Relaxed structures: CsKZn2As2

One point defect at a time was put into CsKZn2As2: Zn vacancy; As interstitial; Cu interstitial. The perfect cell has 24 atoms. Its lattice was held, and the atoms relaxed.

CsKZn2As2 (P-3m1), relaxed in r2SCAN:
{"group": "P-3m1", "cell": {"a": 4.228, "c": 11.029}, "sites": [["As", "2d", "1/3", "2/3", 0.2675], ["Cs", "1a", 0, 0, 0], ["K", "1b", 0, 0, 0.5], ["Zn", "2d", "1/3", "2/3", 0.7308]]}

A neutral Zn vacancy in CsKZn2As2 (P-3m1), 24-atom cell, relaxed in r2SCAN:
{"group": "P3m1", "cell": {"a": 8.456, "c": 11.029}, "sites": [["As", "1a", 0, 0, 0.7325], ["As", "1c", "2/3", "1/3", 0.2676], ["As", "3d", 0.1694, 0.3388, 0.2673], ["As", "3d", 0.5004, 0.0007, 0.7325], ["Cs", "1b", "1/3", "2/3", 0.9974], ["Cs", "3d", 0.3249, 0.1625, 0.0075], ["K", "1b", "1/3", "2/3", 0.5015], ["K", "3d", 0.3234, 0.1617, 0.4931], ["Zn", "1c", "2/3", "1/3", 0.7302], ["Zn", "3d", 0.0028, 0.5014, 0.2697], ["Zn", "3d", 0.1667, 0.3334, 0.7308]]}

A neutral Zn vacancy in CsKZn2As2 (P-3m1), 24-atom cell, relaxed in PBEsol:
{"group": "P3m1", "cell": {"a": 8.414, "c": 10.864}, "sites": [["As", "1a", 0, 0, 0.7345], ["As", "1c", "2/3", "1/3", 0.2656], ["As", "3d", 0.1679, 0.3358, 0.2654], ["As", "3d", 0.5004, 0.0007, 0.7343], ["Cs", "1b", "1/3", "2/3", 0.9976], ["Cs", "3d", 0.3252, 0.1626, 0.0071], ["K", "1b", "1/3", "2/3", 0.5009], ["K", "3d", 0.3238, 0.1619, 0.4934], ["Zn", "1c", "2/3", "1/3", 0.7315], ["Zn", "3d", 0.0033, 0.5016, 0.2683], ["Zn", "3d", 0.1667, 0.3335, 0.7322]]}

A neutral As interstitial in CsKZn2As2 (P-3m1), 24-atom cell, relaxed in r2SCAN:
{"group": "P3m1", "cell": {"a": 8.456, "c": 11.029}, "sites": [["As", "1a", 0, 0, 0.6355], ["As", "1a", 0, 0, 0.8537], ["As", "1c", "2/3", "1/3", 0.2861], ["As", "3d", 0.1669, 0.3337, 0.2774], ["As", "3d", 0.5011, 0.0022, 0.7428], ["Cs", "1b", "1/3", "2/3", 0.9975], ["Cs", "3d", 0.3675, 0.1838, 0.024], ["K", "1b", "1/3", "2/3", 0.5215], ["K", "3d", 0.3631, 0.1815, 0.5031], ["Zn", "1a", 0, 0, 0.2829], ["Zn", "1c", "2/3", "1/3", 0.744], ["Zn", "3d", 0.0048, 0.5024, 0.2824], ["Zn", "3d", 0.1603, 0.3206, 0.7434]]}

A neutral As interstitial in CsKZn2As2 (P-3m1), 24-atom cell, relaxed in PBEsol:
{"group": "P3m1", "cell": {"a": 8.414, "c": 10.864}, "sites": [["As", "1a", 0, 0, 0.634], ["As", "1a", 0, 0, 0.8574], ["As", "1c", "2/3", "1/3", 0.285], ["As", "3d", 0.1668, 0.3335, 0.2751], ["As", "3d", 0.5009, 0.0017, 0.7447], ["Cs", "1b", "1/3", "2/3", 0.9965], ["Cs", "3d", 0.3695, 0.1847, 0.0229], ["K", "1b", "1/3", "2/3", 0.5222], ["K", "3d", 0.3637, 0.1819, 0.5037], ["Zn", "1a", 0, 0, 0.2819], ["Zn", "1c", "2/3", "1/3", 0.7453], ["Zn", "3d", 0.0046, 0.5023, 0.2813], ["Zn", "3d", 0.1591, 0.3182, 0.745]]}

A neutral Cu interstitial in CsKZn2As2 (P-3m1), 24-atom cell, relaxed in r2SCAN:
{"group": "P3m1", "cell": {"a": 8.456, "c": 11.029}, "sites": [["As", "1b", "1/3", "2/3", 0.2728], ["As", "1c", "2/3", "1/3", 0.7396], ["As", "3d", 0.1671, 0.3342, 0.726], ["As", "3d", 0.3349, 0.1675, 0.2742], ["Cs", "1a", 0, 0, 0.0368], ["Cs", "3d", 0.5001, 0.0002, 0.0071], ["Cu", "1a", 0, 0, 0.7619], ["K", "1a", 0, 0, 0.4842], ["K", "3d", 0.5002, 0.0004, 0.5005], ["Zn", "1b", "1/3", "2/3", 0.7454], ["Zn", "1c", "2/3", "1/3", 0.2728], ["Zn", "3d", 0.168, 0.3359, 0.2732], ["Zn", "3d", 0.3404, 0.1702, 0.7368]]}

A neutral Cu interstitial in CsKZn2As2 (P-3m1), 24-atom cell, relaxed in PBEsol:
{"group": "P3m1", "cell": {"a": 8.414, "c": 10.864}, "sites": [["As", "1b", "1/3", "2/3", 0.2709], ["As", "1c", "2/3", "1/3", 0.745], ["As", "3d", 0.167, 0.3341, 0.7253], ["As", "3d", 0.335, 0.1675, 0.2719], ["Cs", "1a", 0, 0, 0.0391], ["Cs", "3d", 0.0003, 0.5002, 0.0072], ["Cu", "1a", 0, 0, 0.7659], ["K", "1a", 0, 0, 0.4838], ["K", "3d", 0.5005, 0.001, 0.5001], ["Zn", "1b", "1/3", "2/3", 0.7488], ["Zn", "1c", "2/3", "1/3", 0.271], ["Zn", "3d", 0.168, 0.336, 0.2724], ["Zn", "3d", 0.3401, 0.1701, 0.7374]]}
